Relaxed structures: ScInN2

In strained ScInN2, one N atom in 18 (next to 3 In and 1 Sc) was replaced by C or O. All runs used one cell of 36 atoms, in which the atoms and the lattice normal to the strained plane relaxed.

ScInN2 (P3m1), under +3.6% of biaxial strain in the (0001) plane, relaxed in PBE (Quantum ESPRESSO) (doubtful):
{"group": "P3m1", "cell": {"a": 3.694, "c": 5.215}, "sites": [["In", "1a", 0, 0, 0.4841], ["N", "1a", 0, 0, 0.9092], ["N", "1b", "1/3", "2/3", 0.3863], ["Sc", "1b", "1/3", "2/3", 0.9804]]}

C substituting for N (next to 3 In and 1 Sc) in ScInN2 (P3m1), under +3.6% of biaxial strain in the (0001) plane, 1 in 18, spin-polarized, relaxed in PBE (Quantum ESPRESSO):
{"group": "R3m", "cell": {"a": 11.081, "c": 15.704}, "sites": [["C", "3a", 0, 0, 0.0851], ["In", "9b", 0.1079, 0.554, 0.7277], ["In", "9b", 0.1107, 0.5553, 0.3948], ["In", "9b", 0.111, 0.2219, 0.394], ["N", "3a", 0, 0, 0.4274], ["N", "3a", 0, 0, 0.7609], ["N", "9b", 0.11, 0.555, 0.5849], ["N", "9b", 0.1105, 0.2211, 0.2528], ["N", "9b", 0.111, 0.222, 0.587], ["N", "18c", 0.0006, 0.3353, 0.094], ["Sc", "3a", 0, 0, 0.2289], ["Sc", "3a", 0, 0, 0.5625], ["Sc", "3a", 0, 0, 0.8955], ["Sc", "18c", 0.0008, 0.3338, 0.2286]]}

O substituting for N (next to 3 In and 1 Sc) in ScInN2 (P3m1), under +3.6% of biaxial strain in the (0001) plane, 1 in 18, relaxed in PBE (Quantum ESPRESSO) (doubtful):
{"group": "R3m", "cell": {"a": 11.081, "c": 15.766}, "sites": [["In", "9b", 0.105, 0.5525, 0.7278], ["In", "9b", 0.1096, 0.5548, 0.0608], ["In", "9b", 0.1107, 0.2214, 0.7254], ["N", "3a", 0, 0, 0.4242], ["N", "3a", 0, 0, 0.7597], ["N", "9b", 0.11, 0.2199, 0.9218], ["N", "9b", 0.1108, 0.2217, 0.2523], ["N", "9b", 0.111, 0.2219, 0.5848], ["N", "18c", 0.0007, 0.3323, 0.761], ["O", "3a", 0, 0, 0.099], ["Sc", "3a", 0, 0, 0.2332], ["Sc", "3a", 0, 0, 0.5588], ["Sc", "3a", 0, 0, 0.8924], ["Sc", "18c", 0.0007, 0.3338, 0.5613]]}
